Relaxed structures: HfTi2N3

One point defect at a time was put into HfTi2N3: N vacancy (site 2 of 4); Ti vacancy (site 2 of 2). The perfect cell has 24 atoms. Its lattice was held, and the atoms relaxed.

HfTi2N3 (P-1), relaxed in r2SCAN:
{"group": "P-1", "cell": {"a": 3.077, "b": 5.341, "c": 8.105, "alpha": 109.04, "beta": 100.94, "gamma": 90.0}, "sites": [["Hf", "2i", 0.4145, 0.5849, 0.8288], ["N", "1c", 0, 0.5, 0], ["N", "1d", 0.5, 0, 0], ["N", "2i", 0.1704, 0.3303, 0.3408], ["N", "2i", 0.3322, 0.1619, 0.6642], ["Ti", "2i", 0.0872, 0.9199, 0.1743], ["Ti", "2i", 0.2517, 0.7637, 0.5033]]}

HfTi2N3 (P-1), relaxed in PBEsol:
{"group": "P-1", "cell": {"a": 3.058, "b": 5.304, "c": 8.057, "alpha": 70.93, "beta": 79.06, "gamma": 90.0}, "sites": [["Hf", "2i", 0.4141, 0.5842, 0.1715], ["N", "1c", 0, 0.5, 0], ["N", "1d", 0.5, 0, 0], ["N", "2i", 0.1711, 0.3299, 0.6579], ["N", "2i", 0.3319, 0.16, 0.3362], ["Ti", "2i", 0.0867, 0.9198, 0.8266], ["Ti", "2i", 0.2512, 0.762, 0.4976]]}

A neutral N vacancy (site 2 of 4) in HfTi2N3 (P-1), 24-atom cell, relaxed in r2SCAN:
23
Lattice="0 6.1546 0 1.7892 -3.0773 -5.0329 -6.1862 -1.5387 -5.0061" pbc="T T T"
Ti -3.461 -1.485 -8.724
Ti -3.445 1.485 -8.724
N -2.61 -3.08 -7.553
N -2.619 -0.002 -7.526
Ti -1.735 -1.552 -6.322
Ti -1.714 1.55 -6.302
Hf -4.367 -0.001 -6.245
Hf -4.398 3.076 -6.247
N -0.905 0.002 -5.084
N -0.904 3.076 -5.082
N -3.492 -1.541 -4.955
N -3.493 1.54 -4.957
Hf -0.03 -1.537 -3.794
Hf 0.001 1.54 -3.792
Ti -2.662 0.013 -3.717
Ti -2.683 3.066 -3.737
N 0.895 0 -2.516
N -1.787 1.541 -2.486
N 0.895 3.077 -2.516
N -1.778 4.618 -2.513
Ti -0.936 -0.054 -1.315
Ti -0.953 3.131 -1.315
N 0 4.616 0

A neutral N vacancy (site 2 of 4) in HfTi2N3 (P-1), 24-atom cell, relaxed in PBEsol:
23
Lattice="0 6.1153 0 1.7747 -3.0576 -4.998 -6.1491 -1.5288 -4.9761" pbc="T T T"
Ti -3.44 -1.467 -8.662
Ti -3.427 1.467 -8.662
N -2.594 -3.06 -7.513
N -2.604 -0.002 -7.479
Ti -1.734 -1.54 -6.276
Ti -1.716 1.539 -6.26
Hf -4.343 -0.001 -6.205
Hf -4.371 3.057 -6.208
N -0.905 0 -5.059
N -0.906 3.058 -5.057
N -3.47 -1.529 -4.915
N -3.469 1.529 -4.917
Hf -0.032 -1.528 -3.769
Hf -0.004 1.53 -3.766
Ti -2.64 0.011 -3.698
Ti -2.658 3.048 -3.714
N 0.887 0 -2.499
N -1.78 1.531 -2.461
N 0.887 3.058 -2.499
N -1.77 4.588 -2.495
Ti -0.934 -0.062 -1.312
Ti -0.948 3.12 -1.312
N 0 4.586 0

A neutral Ti vacancy (site 2 of 2) in HfTi2N3 (P-1), 24-atom cell, relaxed in r2SCAN:
23
Lattice="0 6.1546 0 1.7892 -3.0773 -5.0329 -6.1862 -1.5387 -5.0061" pbc="T T T"
Ti -3.539 -1.52 -8.816
Ti -3.418 1.533 -8.723
N -2.64 -3.012 -7.607
N -2.638 -0.069 -7.602
N -5.29 -1.523 -7.512
N -5.285 1.522 -7.513
Ti -1.689 -1.539 -6.311
Hf -4.326 0.019 -6.242
Hf -4.305 3.058 -6.234
N -3.481 -1.538 -4.954
N -0.863 -0.07 -5.041
N -6.168 -0.007 -5.032
N -0.866 3.146 -5.04
N -3.584 1.538 -4.885
Hf -0.085 1.538 -3.863
Hf 0.061 -1.546 -3.788
Ti -2.705 -0.032 -3.683
Ti -2.704 3.113 -3.683
N -1.798 1.537 -2.487
N -1.736 4.617 -2.527
Ti -0.963 -0.058 -1.277
Ti -0.999 3.13 -1.288
N -0.004 4.625 -0.01

A neutral Ti vacancy (site 2 of 2) in HfTi2N3 (P-1), 24-atom cell, relaxed in PBEsol:
23
Lattice="0 6.1153 0 1.7747 -3.0576 -4.998 -6.1491 -1.5288 -4.9761" pbc="T T T"
Ti -3.523 -1.514 -8.757
Ti -3.409 1.525 -8.675
N -2.618 -2.998 -7.559
N -2.616 -0.062 -7.555
N -5.261 -1.513 -7.464
N -5.254 1.512 -7.468
Ti -1.692 -1.529 -6.262
Hf -4.301 0.018 -6.204
Hf -4.285 3.039 -6.197
N -0.877 -0.062 -5.019
N -6.133 -0.008 -5.001
N -0.879 3.119 -5.018
N -3.455 -1.528 -4.914
N -3.546 1.528 -4.852
Hf 0.049 -1.535 -3.757
Hf -0.08 1.529 -3.831
Ti -2.678 -0.026 -3.669
Ti -2.677 3.086 -3.669
N -1.793 1.528 -2.466
N -1.741 4.587 -2.498
Ti -0.952 -0.047 -1.265
Ti -0.983 3.102 -1.274
N -0.003 4.596 -0.013
